Relaxed structures: Zn2Ni3O5

In Zn2Ni3O5, the spins of the Ni atoms were started parallel, alternating in sign from one plane of Ni to the next, or absent. Indices refer to the conventional cell of the ordered crystal (R-3m). On the cubic axes of the simpler crystal in which Zn and Ni aren't told apart, (11-20) is of the type {110}. The atoms, the lattice and the sizes of the moments relaxed in each state.

Zn2Ni3O5 (R-3m), spins ferromagnetic, relaxed in PBE (VASP):
{"group": "R-3m", "cell": {"a": 3.026, "c": 36.839}, "sites": [["Ni", "3a", 0, 0, 0], ["Ni", "6c", 0, 0, 0.3988], ["O", "3b", 0, 0, 0.5], ["O", "6c", 0, 0, 0.0981], ["O", "6c", 0, 0, 0.3006], ["Zn", "6c", 0, 0, 0.2011]]}

Zn2Ni3O5 (started in R-3m), spins alternating (11-20) planes, relaxed in PBE (VASP):
{"group": "C2/m", "cell": {"a": 5.217, "b": 3.027, "c": 12.352, "beta": 97.75}, "sites": [["Ni", "2a", 0, 0, 0], ["Ni", "4i", 0.0974, 0.5, 0.8049], ["O", "2d", 0, 0.5, 0.5], ["O", "4i", 0.0981, 0, 0.2931], ["O", "4i", 0.2035, 0.5, 0.0965], ["Zn", "4i", 0.2006, 0, 0.6037]]}

Zn2Ni3O5 (R-3m), no spin, relaxed in PBE (VASP):
{"group": "R-3m", "cell": {"a": 3.005, "c": 36.419}, "sites": [["Ni", "3a", 0, 0, 0], ["Ni", "6c", 0, 0, 0.3972], ["O", "3b", 0, 0, 0.5], ["O", "6c", 0, 0, 0.0967], ["O", "6c", 0, 0, 0.3009], ["Zn", "6c", 0, 0, 0.2017]]}
